Crystal record: RbK2TiI6 (R-3)

This crystal was derived from K3TiCl6 (R-3) by replacing 33.3% of the K by Rb in an ordered pattern, then replacing Cl by I.

PBEsol: plane-wave DFT (our DFT code), gave the structure
PET-OMat-S: machine-learned potential, relaxed for itself
r2SCAN: meta-GGA DFT (our DFT code), relaxed for itself

Computing times, on virtual CPUs of a shared Intel Xeon server
Method | k-points | One run
PBEsol (our DFT code) | 4×4×4 | 2.7 min on 2 CPUs
r2SCAN (our DFT code) | 4×4×4 | 3.4 min on 2 CPUs
TASK (GPAW) | 4×4×4 | not given
HSE06 (Quantum ESPRESSO) | 2×2×2 | not given
revPBE0 (our DFT code) | 2×2×2 | 3.1 min on 2 CPUs
PET-OMat-S | n/a | under 1 s on 1 CPU
PBEsol+DMFT (w2dynamics) | 4×4×4 | not given
One run is the wall time to compute the 10-atom cell from scratch, at fixed geometry with those k-points, plus any analysis of its bands, orbitals and charges, which differs between methods. Semilocal runs correct the energies, forces and stresses of revPBE0 (our DFT code) for a coarse k-mesh, and a single run's time leaves them out. DMFT's k-points and times are for primitive cells, which can have fewer atoms, and one run covers its bands and all the iterations of its loop.

Spin-orbit coupling is left out of the properties listed below, though the crystal holds I. The formation energy's elemental references include the I2 molecule. Bulk RbK2TiI6 was computed with parallel spins. At its relaxed geometry under PBEsol, one antiparallel start ends within 15 meV per magnetic atom, so the true order is left open. A review of the runs doubts the band gap from PBEsol (our DFT code), as a threshold in the analysis may have set a very small gap to zero, or decided whether a gap counts as direct.

Property | Method and value
Band gap (eV) | PBEsol gives 0.00, r2SCAN gives 0.72
Formation energy (eV/atom) | PBEsol gives −1.336, PET-OMat-S gives −1.292, r2SCAN gives −1.518
Spin moment per atom (μB) | PBEsol gives 0.10, r2SCAN gives 0.10
Volume per atom (Å³) | PBEsol gives 43.87, PET-OMat-S gives 47.59, r2SCAN gives 46.06
Highest TO phonon at Γ (cm⁻¹) | PBEsol gives 200, PET-OMat-S gives 179, r2SCAN gives 188

It has no band gap in PBEsol. Dynamical mean-field theory (PBEsol+DMFT in w2dynamics; U = 4.6 eV and J = 0.57 eV on Ti d; a static U of 3 eV on I p) describes the paramagnet at 600 K. Such results depend on U and J, and a gap is typically 0.6 eV off. The paramagnet is an insulator, whose states are 85% Ti d just below the gap and 90% just above. It has a gap of about 0.6 eV and unscreened d moments of up to 1.0 μB.

At 0 K, PBEsol finds it unstable against strain.

The crystal is trigonal (R-3). Its primitive cell in extended XYZ format, in Å:
10
Lattice="4.387 2.5328 6.5799 -4.387 2.5328 6.5799 0 -5.0656 6.5799" pbc="T T T"
I -0.968 2.079 11.471
I 0.968 -2.079 8.268
I -1.316 -1.878 11.471
I 1.316 1.878 8.268
I 2.285 -0.201 11.471
I -2.285 0.201 8.268
Rb 0 0 0
K 0 0 5.56
K 0 0 14.18
Ti 0 0 9.87

K has 6 I at 3.51 to 3.55 Å; Rb has 6 I at 3.56 Å; Ti has 6 I at 2.80 Å.